Relaxed structures: TiSn3S4Te4

In TiSn3S4Te4, one Sn atom in 6 (next to 2 S and 4 Te) was replaced by V, Nb or Bi. All runs used one cell of 24 atoms, in which the atoms and the lattice relaxed.

TiSn3S4Te4 (C2), relaxed in PBEsol:
{"group": "C2", "cell": {"a": 12.993, "b": 7.731, "c": 7.374, "beta": 119.7}, "sites": [["S", "4c", 0.0161, 0.6161, 0.2719], ["S", "4c", 0.2122, 0.3855, 0.7026], ["Sn", "2a", 0, 0.3883, 0], ["Sn", "4c", 0.2488, 0.1219, 0.5059], ["Te", "4c", 0.0146, 0.106, 0.7248], ["Te", "4c", 0.2418, 0.8663, 0.7967], ["Ti", "2b", 0, 0.42, 0.5]]}

TiSn3S4Te4 (C2), relaxed in HSE06:
{"group": "C2", "cell": {"a": 12.927, "b": 7.778, "c": 7.669, "beta": 120.06}, "sites": [["S", "4c", 0.0181, 0.6051, 0.2746], ["S", "4c", 0.2179, 0.3861, 0.6956], ["Sn", "2a", 0, 0.3833, 0], ["Sn", "4c", 0.2469, 0.123, 0.5052], ["Te", "4c", 0.0139, 0.1196, 0.7358], ["Te", "4c", 0.2405, 0.8693, 0.7768], ["Ti", "2b", 0, 0.4105, 0.5]]}

V substituting for Sn (next to 2 S and 4 Te) in TiSn3S4Te4 (C2), 1 in 6, relaxed in r2SCAN:
{"group": "C2", "cell": {"a": 14.071, "b": 7.881, "c": 13.15, "beta": 114.92}, "sites": [["S", "4c", 0.1279, 0.1088, 0.6119], ["S", "4c", 0.1396, 0.6099, 0.1213], ["S", "4c", 0.1457, 0.8763, 0.8648], ["S", "4c", 0.1557, 0.3679, 0.3499], ["Sn", "2a", 0, 0.364, 0], ["Sn", "4c", 0.2401, 0.6155, 0.495], ["Sn", "4c", 0.2487, 0.6199, 0.0001], ["Te", "4c", 0.0908, 0.6174, 0.6049], ["Te", "4c", 0.0939, 0.8865, 0.3618], ["Te", "4c", 0.1032, 0.3708, 0.8496], ["Te", "4c", 0.151, 0.1096, 0.1507], ["Ti", "4c", 0.2439, 0.9194, 0.7523], ["V", "2b", 0, 0.932, 0.5]]}

V substituting for Sn (next to 2 S and 4 Te) in TiSn3S4Te4 (C2), 1 in 6, relaxed in PBEsol:
{"group": "C2", "cell": {"a": 13.946, "b": 7.736, "c": 12.948, "beta": 116.13}, "sites": [["S", "4c", 0.1281, 0.1221, 0.6093], ["S", "4c", 0.1391, 0.6054, 0.1226], ["S", "4c", 0.1415, 0.8803, 0.8609], ["S", "4c", 0.1521, 0.3702, 0.3469], ["Sn", "2a", 0, 0.3578, 0], ["Sn", "4c", 0.2422, 0.6173, 0.4996], ["Sn", "4c", 0.2444, 0.6217, 0.9986], ["Te", "4c", 0.0861, 0.881, 0.3561], ["Te", "4c", 0.0972, 0.3661, 0.8425], ["Te", "4c", 0.0983, 0.6254, 0.6151], ["Te", "4c", 0.1575, 0.098, 0.1581], ["Ti", "4c", 0.2376, 0.9149, 0.7452], ["V", "2b", 0, 0.9373, 0.5]]}

V substituting for Sn (next to 2 S and 4 Te) in TiSn3S4Te4 (C2), 1 in 6, relaxed in HSE06:
{"group": "C2", "cell": {"a": 14.016, "b": 7.903, "c": 13.089, "beta": 115.42}, "sites": [["S", "4c", 0.1274, 0.1118, 0.6113], ["S", "4c", 0.1414, 0.6097, 0.1204], ["S", "4c", 0.1451, 0.8748, 0.8653], ["S", "4c", 0.1562, 0.3665, 0.3452], ["Sn", "2a", 0, 0.3639, 0], ["Sn", "4c", 0.2388, 0.6115, 0.4913], ["Sn", "4c", 0.2495, 0.6188, 0.0007], ["Te", "4c", 0.0918, 0.6195, 0.6046], ["Te", "4c", 0.0933, 0.8853, 0.3632], ["Te", "4c", 0.1019, 0.3712, 0.8507], ["Te", "4c", 0.1537, 0.1128, 0.1517], ["Ti", "4c", 0.2407, 0.9208, 0.7505], ["V", "2b", 0, 0.9306, 0.5]]}

Nb substituting for Sn (next to 2 S and 4 Te) in TiSn3S4Te4 (C2), 1 in 6, relaxed in r2SCAN:
{"group": "C2", "cell": {"a": 14.194, "b": 7.867, "c": 13.2, "beta": 115.19}, "sites": [["Nb", "2b", 0, 0.935, 0.5], ["S", "4c", 0.1348, 0.1197, 0.6133], ["S", "4c", 0.1399, 0.6042, 0.1192], ["S", "4c", 0.1488, 0.8788, 0.8672], ["S", "4c", 0.154, 0.3752, 0.3537], ["Sn", "2a", 0, 0.3733, 0], ["Sn", "4c", 0.2428, 0.6142, 0.5072], ["Sn", "4c", 0.2473, 0.6189, 0.9969], ["Te", "4c", 0.0942, 0.8693, 0.3575], ["Te", "4c", 0.1025, 0.3659, 0.8501], ["Te", "4c", 0.1083, 0.629, 0.6257], ["Te", "4c", 0.1444, 0.1099, 0.1468], ["Ti", "4c", 0.2432, 0.9106, 0.7466]]}

Nb substituting for Sn (next to 2 S and 4 Te) in TiSn3S4Te4 (C2), 1 in 6, relaxed in PBEsol:
{"group": "C2", "cell": {"a": 14.088, "b": 7.723, "c": 13.031, "beta": 116.24}, "sites": [["Nb", "2b", 0, 0.9425, 0.5], ["S", "4c", 0.1362, 0.1325, 0.6131], ["S", "4c", 0.1388, 0.6046, 0.1206], ["S", "4c", 0.1434, 0.8812, 0.8617], ["S", "4c", 0.1533, 0.3702, 0.3475], ["Sn", "2a", 0, 0.3591, 0], ["Sn", "4c", 0.2417, 0.6135, 0.504], ["Sn", "4c", 0.244, 0.6211, 0.9973], ["Te", "4c", 0.0878, 0.8742, 0.3524], ["Te", "4c", 0.0972, 0.3641, 0.8438], ["Te", "4c", 0.1016, 0.6231, 0.6199], ["Te", "4c", 0.1572, 0.0994, 0.1572], ["Ti", "4c", 0.2392, 0.9153, 0.7462]]}

Nb substituting for Sn (next to 2 S and 4 Te) in TiSn3S4Te4 (C2), 1 in 6, relaxed in HSE06:
{"group": "C2", "cell": {"a": 14.163, "b": 7.89, "c": 13.127, "beta": 115.55}, "sites": [["Nb", "2b", 0, 0.9365, 0.5], ["S", "4c", 0.1346, 0.1211, 0.6133], ["S", "4c", 0.1404, 0.6031, 0.118], ["S", "4c", 0.149, 0.8773, 0.8678], ["S", "4c", 0.1544, 0.3741, 0.3499], ["Sn", "2a", 0, 0.3702, 0], ["Sn", "4c", 0.2413, 0.6126, 0.5058], ["Sn", "4c", 0.2471, 0.6173, 0.9965], ["Te", "4c", 0.0927, 0.871, 0.3582], ["Te", "4c", 0.1019, 0.3637, 0.851], ["Te", "4c", 0.1064, 0.632, 0.6247], ["Te", "4c", 0.1487, 0.1117, 0.1498], ["Ti", "4c", 0.2422, 0.9126, 0.7462]]}

Bi substituting for Sn (next to 2 S and 4 Te) in TiSn3S4Te4 (C2), 1 in 6, relaxed in r2SCAN:
{"group": "C2", "cell": {"a": 14.527, "b": 7.84, "c": 12.873, "beta": 110.05}, "sites": [["Bi", "2b", 0, 0.8994, 0.5], ["S", "4c", 0.1338, 0.6006, 0.1189], ["S", "4c", 0.1522, 0.3761, 0.3717], ["S", "4c", 0.1529, 0.1177, 0.6349], ["S", "4c", 0.1563, 0.8781, 0.8726], ["Sn", "2a", 0, 0.3884, 0], ["Sn", "4c", 0.2465, 0.617, 0.9959], ["Sn", "4c", 0.2478, 0.6187, 0.5003], ["Te", "4c", 0.1154, 0.3684, 0.8506], ["Te", "4c", 0.1243, 0.877, 0.3451], ["Te", "4c", 0.1247, 0.1179, 0.14], ["Te", "4c", 0.1278, 0.6262, 0.6445], ["Ti", "4c", 0.248, 0.4084, 0.2514]]}

Bi substituting for Sn (next to 2 S and 4 Te) in TiSn3S4Te4 (C2), 1 in 6, relaxed in PBEsol:
{"group": "C2", "cell": {"a": 14.234, "b": 7.728, "c": 12.713, "beta": 109.99}, "sites": [["Bi", "2b", 0, 0.9016, 0.5], ["S", "4c", 0.1367, 0.6067, 0.1228], ["S", "4c", 0.1493, 0.1206, 0.634], ["S", "4c", 0.1497, 0.3754, 0.3683], ["S", "4c", 0.1528, 0.8751, 0.8695], ["Sn", "2a", 0, 0.3981, 0], ["Sn", "4c", 0.2479, 0.6174, 0.5017], ["Sn", "4c", 0.2485, 0.6146, 0.996], ["Te", "4c", 0.1127, 0.3693, 0.8445], ["Te", "4c", 0.1207, 0.8767, 0.3377], ["Te", "4c", 0.1217, 0.1161, 0.1441], ["Te", "4c", 0.1263, 0.6201, 0.6496], ["Ti", "4c", 0.2491, 0.4081, 0.2517]]}

Bi substituting for Sn (next to 2 S and 4 Te) in TiSn3S4Te4 (C2), 1 in 6, relaxed in HSE06:
{"group": "C2", "cell": {"a": 14.507, "b": 7.834, "c": 12.802, "beta": 109.98}, "sites": [["Bi", "2b", 0, 0.8977, 0.5], ["S", "4c", 0.133, 0.5999, 0.1178], ["S", "4c", 0.1521, 0.3749, 0.3722], ["S", "4c", 0.1548, 0.1172, 0.6364], ["S", "4c", 0.1574, 0.8777, 0.8732], ["Sn", "2a", 0, 0.388, 0], ["Sn", "4c", 0.2467, 0.6168, 0.4999], ["Sn", "4c", 0.247, 0.6169, 0.9955], ["Te", "4c", 0.1173, 0.3675, 0.8525], ["Te", "4c", 0.1251, 0.1214, 0.1405], ["Te", "4c", 0.1268, 0.8759, 0.3475], ["Te", "4c", 0.1287, 0.6301, 0.6452], ["Ti", "4c", 0.2473, 0.4088, 0.2516]]}
